Orthorhombic Nb2MnFe3Si3 from first principles

The starting structure is that of NbFeGe (Ima2), with the Nb on one of its sites replaced by Mn, and Ge replaced by Si.

Method
VASP relaxed the atoms and the lattice in PBE, with PBE PAW potentials (Si, Mn_pv, Fe_pv, Nb_pv), a 520 eV cutoff, Gaussian smearing of 0.1 eV and 6×6×6 k-points along the computed cell's own vectors. The spins are collinear and spin–orbit coupling is left out, so no moment has an orbital part. An atom's moment is the part within a sphere round it, so the atoms' moments needn't add up to the cell's. In a test, such moments on V to Ni lay typically 0.2 to 0.4 μB from measured ordered moments. In a test, a search of spin orders like the one below ended with antiparallel spins for three in four known antiferromagnets, and with parallel ones for seven in eight ferromagnets.

Computing times, on virtual CPUs of a shared server
Method | k-points | Work | Runs | Total CPU time
PBE (VASP) | 6×6×6 | 1 cell of 18 atoms, relaxed | 8 | 19 h
A total includes any relaxation, mostly from another method's geometry, and further runs for band edges, spin states, other properties or references, whose cells and meshes can differ.

The PBE formation energy is against the pure elements, each relaxed by the same method, and has no fitted corrections. In a test on known compounds, such values lay typically 0.05 eV per atom from measured enthalpies, and over 0.18 in one case of ten. It doesn't show whether the crystal is stable against other compounds.

Structure
The crystal is orthorhombic (Ima2). Its 18-atom cell in POSCAR format:
Nb2MnFe3Si3
1.0
-3.2765 5.6051 3.2307
3.2765 -5.6051 3.2307
3.2765 5.6051 -3.2307
Si Mn Fe Nb
6 2 6 4
Direct
0.1796 0.4786 0.6477
0.8309 0.5319 0.3523
0.1796 0.0319 0.201
0.8309 0.9786 0.799
0.5061 0.2527 0.7534
0.4993 0.7527 0.2466
0.5155 0.4536 0.5619
0.8917 0.9536 0.4381
0.248 0.3656 0.8646
0.5011 0.3834 0.1354
0.248 0.8834 0.3824
0.5011 0.8656 0.6176
0.7583 0.2583 0.5
0.7583 0.7583 0
0.9165 0.4618 0.9548
0.507 0.9618 0.0452
0.1067 0.8431 0.7636
0.0795 0.3431 0.2364

Spin moments in μB, in the same order of atoms:
PBE: −0.04 −0.04 −0.04 −0.04 −0.05 −0.05 2.76 2.76 1.40 1.40 1.40 1.40 1.56 1.56 0.00 0.00 0.00 0.00

Results
Net spin moment of the 18-atom cell: PBE gives 13.83 μB
Formation energy: PBE gives −0.487 eV/atom
Volume: PBE gives 13.18 Å³ per atom

In PBE the state given has parallel spins, and no gap or one of under 0.1 eV. Its spins started with sizes of 4 μB on Mn and 3 μB on Fe. The crystal was first relaxed from a start with parallel spins, and two other patterns of signs were then tried at that geometry. The first state is the one given. The nearest other had antiparallel spins that don't cancel, with a net moment of 2.46 μB for this cell, and lay 98 meV per atom of Fe or Mn above it. An order that wasn't tried may lie lower. The relaxation kept the symmetry of the atoms and their starting spins. Any distortions of under 0.02 Å were then averaged out.